Relaxed structures: GaS

Sheets with different numbers of (0001) layers were taken from layered GaS, stacked as in the bulk. Each sheet stands free in vacuum, and its atoms and in-plane lattice relaxed.

A sheet of GaS (P63mc), 1 layer, relaxed in PBE+D3(BJ):
4
Lattice="3.5913 0 0 -1.7957 3.1102 0 0 0 17.623" pbc="T T F"
S 0 2.073 6.494
Ga 0 0 7.586
Ga 0 0 10.037
S 0 2.073 11.129

A sheet of GaS (P63mc), 2 layers, relaxed in PBE+D3(BJ):
8
Lattice="3.5916 0 0 -1.7958 3.1104 0 0 0 25.3112" pbc="T T F"
S 0 2.074 6.494
Ga 0 0 7.586
Ga 0 0 10.035
S 0 2.074 11.123
S 0 0 14.189
Ga 1.796 1.037 15.276
Ga 1.796 1.037 17.725
S 0 0 18.817
